Crystal record: Sc2NiInO6 (R3)

Sc2NiInO6 was built from Sc2VAlO6 (R3) by replacing V by Ni, then replacing Al by In.

r2SCAN: meta-GGA DFT (VASP), gave the structure
PBEsol: plane-wave DFT (Quantum ESPRESSO), relaxed for itself
LDA+U: plane-wave DFT (GPAW; U = 6.2 eV on Ni 3d), at the r2SCAN geometry

Computing times, on virtual CPUs of a shared Intel Xeon server
Method | k-points | One run
r2SCAN (VASP) | 8×8×8 | not given
r2SCAN (GPAW) | 8×8×8 | 14 min on 8 CPUs
PBEsol (Quantum ESPRESSO) | 8×8×8 | not given
LDA+U (GPAW) | 8×8×8 | 4.7 min on 8 CPUs
r2SCAN+rVV10 (VASP) | 8×8×8 | not given
v2-sregTM (VASP) | 8×8×8 | not given
HSE06 (VASP) | 4×4×4 | not given
HSE12s (VASP) | 4×4×4 | not given
One run is the wall time to compute the 10-atom cell from scratch, at fixed geometry with those k-points, plus any analysis of its bands, orbitals and charges, which differs between methods.

r2SCAN tends to overstate a metal's moments. The density of states is a broadened average over interpolated bands, and can be 20% or more from the value at the Fermi level itself. The spins were started parallel, and another order may lie lower.

The crystal is trigonal (R3). Its primitive cell in POSCAR format:
Sc2NiInO6
1.0
2.6367 1.5223 4.7199
-2.6367 1.5223 4.7199
0 -3.0446 4.7199
O In Sc Ni
6 1 2 1
Direct
0.1019 0.3804 0.6749
0.3804 0.6749 0.1019
0.6749 0.1019 0.3804
0.9117 0.5687 0.1926
0.5687 0.1926 0.9117
0.1926 0.9117 0.5687
0.7807 0.7807 0.7807
0.9906 0.9906 0.9906
0.4995 0.4995 0.4995
0.2945 0.2945 0.2945

Band gap (eV): r2SCAN gives 0.00, PBEsol gives 0.00, LDA+U gives 1.52
Formation energy (eV/atom): r2SCAN gives −2.568, PBEsol gives −2.337
Spin moment per atom (μB): r2SCAN gives 0.10, PBEsol gives 0.10, LDA+U gives 0.30
Volume per atom (Å³): r2SCAN gives 11.37, PBEsol gives 11.15
Density of states at E_F (states/eV per atom): r2SCAN gives 0.34, PBEsol gives 0.35

It has no band gap in r2SCAN, and the states at the Fermi level are mainly Ni d and O p. PBEsol+DMFT in the program w2dynamics has no result, as its self-consistent loop didn't settle.

At 0 K, the machine-learned potential CHGNet 0.3.0 finds no imaginary vibration in a supercell of 80 atoms.